WTi2S4Se2 (P-6m2)

WTi2S4Se2 was built from WMo2S4Se2 (P-6m2) by replacing Mo by Ti.

VASP relaxed the cell in r2SCAN+D3(BJ), with PBE PAW potentials (S, Ti_sv, Se, W_sv), a 450 eV cutoff, Gaussian smearing of 0.1 eV.

Computing times, on virtual CPUs of a shared Intel Xeon server
Method | k-points | One run
r2SCAN+D3(BJ) (VASP) | 11×11×2 | not given
r2SCAN+D3(BJ) (GPAW) | 11×11×2 | 6.7 min on 2 CPUs
One run is the wall time to compute the 9-atom cell from scratch, at fixed geometry with those k-points, plus any analysis of its bands, orbitals and charges, which differs between methods.

A machine-learned potential finds that this structure, once disturbed, distorts and gains at least 10 meV per atom. The formation energy's elemental references include the S8 molecule. The density of states is a broadened average over interpolated bands, and can be 20% or more from the value at the Fermi level itself.

The crystal is hexagonal (P-6m2). Its primitive cell in JSON:
{"lattice_angstrom": [[3.3188, 0.0, 0.0], [-1.6594, 2.8741, 0.0], [0.0, 0.0, 18.9119]], "species": ["S", "S", "S", "S", "Se", "Se", "Ti", "Ti", "W"], "fractional": [[0.0, 0.0, 0.2501], [0.0, 0.0, 0.7499], [0.0, 0.0, 0.4084], [0.0, 0.0, 0.5916], [0.3333, 0.6667, 0.0876], [0.3333, 0.6667, 0.9124], [0.3333, 0.6667, 0.3297], [0.3333, 0.6667, 0.6703], [0.0, 0.0, 0.0]]}

Property | r2SCAN+D3(BJ)
Formation energy (eV/atom) | −1.139
Volume per atom (Å³) | 20.04
Density of states at E_F (states/eV per atom) | 0.39

It has no band gap in r2SCAN+D3(BJ), and the states at the Fermi level are mainly Ti d.